Relaxed structures: VMn2Al

Films of VMn2Al with (110) faces were cut to different thicknesses. Each has the bulk's composition, and bare surfaces. The in-plane lattice was held at the bulk's, and all atoms relaxed.

The (110) surface of VMn2Al (Fm-3m), 4.1 Å film, spin-polarized, relaxed in PBE (VASP) (doubtful):
8
Lattice="4.1093 0 0 0 5.8114 0 0 0 15.0548" pbc="T T F"
Al 2.055 2.906 6.154
V 2.055 0 6.506
Mn 0 1.507 6.648
Mn 0 4.305 6.648
Mn 2.055 1.399 8.407
Mn 2.055 4.413 8.407
V 0 2.906 8.549
Al 0 0 8.901

The (110) surface of VMn2Al (Fm-3m), 6.2 Å film, spin-polarized, relaxed in PBE (VASP) (doubtful):
12
Lattice="4.1093 0 0 0 5.8114 0 0 0 17.1097" pbc="T T F"
Al 2.055 2.906 6.31
Mn 0 1.446 6.502
Mn 0 4.365 6.502
V 2.055 0 6.568
Al 0 0 8.555
Mn 2.055 1.472 8.555
V 0 2.906 8.555
Mn 2.055 4.339 8.555
V 2.055 0 10.542
Mn 0 1.446 10.608
Mn 0 4.365 10.608
Al 2.055 2.906 10.8

The (110) surface of VMn2Al (Fm-3m), 8.2 Å film, spin-polarized, relaxed in PBE (VASP) (doubtful):
16
Lattice="4.1093 0 0 0 5.8114 0 0 0 19.1645" pbc="T T F"
Al 2.055 2.906 6.334
Mn 0 1.43 6.515
Mn 0 4.381 6.515
V 2.055 0 6.608
Mn 2.055 1.457 8.518
V 0 2.906 8.538
Mn 2.055 4.355 8.518
Al 0 0 8.606
V 2.055 0 10.627
Mn 0 1.449 10.647
Al 2.055 2.906 10.558
Mn 0 4.362 10.647
Mn 2.055 1.475 12.649
V 0 2.906 12.557
Mn 2.055 4.336 12.649
Al 0 0 12.83
